LaInScAlO6 (I-4)

This crystal was built from La2ScAlO6 (I4/m; itself made from LaAlO3 by substitution) by replacing 50% of the La by Bi in an ordered pattern, then replacing Bi by In.

How was it computed?
We optimised the atoms and lattice with plane-wave PBEsol in VASP, keeping the symmetry. We then ran rSCAN (GPAW) on the result. For comparison we relaxed it with the machine-learned potential SevenNet-l3i5.

Computing times, on virtual CPUs of a shared server
Method | k-points | One run
PBEsol (VASP) | 6×6×6 | not given
rSCAN (GPAW) | 6×6×6 | 49 min on 2 CPUs
SevenNet-l3i5 | n/a | 1 s on 1 CPU
One run is the wall time to compute the 10-atom cell from scratch, at fixed geometry with those k-points, plus any analysis of its bands, orbitals and charges, which differs between methods.

A machine-learned potential finds that this structure, once disturbed, distorts and gains at least 67 meV per atom.

Where are the atoms?
The crystal is tetragonal (I-4). Its primitive cell in POSCAR format:
LaInScAlO6
1.0
2.7199 -2.7199 -3.8484
-2.7199 2.7199 -3.8484
2.7199 2.7199 3.8484
O Al Sc In La
6 1 1 1 1
Direct
0.6897 0.2109 0.8543
0.3566 0.8354 0.1457
0.7891 0.6434 0.4788
0.1646 0.3103 0.5212
0.2607 0.2607 0
0.7393 0.7393 0
0.5 0.5 0
0 0 0
0.75 0.25 0.5
0.25 0.75 0.5

What is known of its stability?
At 0 K, SevenNet-l3i5 finds it unstable, with imaginary vibration at the zone centre (down to 191i cm⁻¹).

What does the calculation predict?
Method | Band gap (eV) | Formation energy (eV/atom) | Volume per atom (Å³) | Harmonic-mean electron mass (m_e)
PBEsol | 1.89 | −2.902 | 11.39 | 0.469
SevenNet-l3i5 | n/a | −2.777 | 11.77 | n/a
rSCAN | 2.44 | n/a | n/a | n/a

In PBEsol the gap is direct; the valence edge is mainly O p; the conduction edge is mainly In s and O p.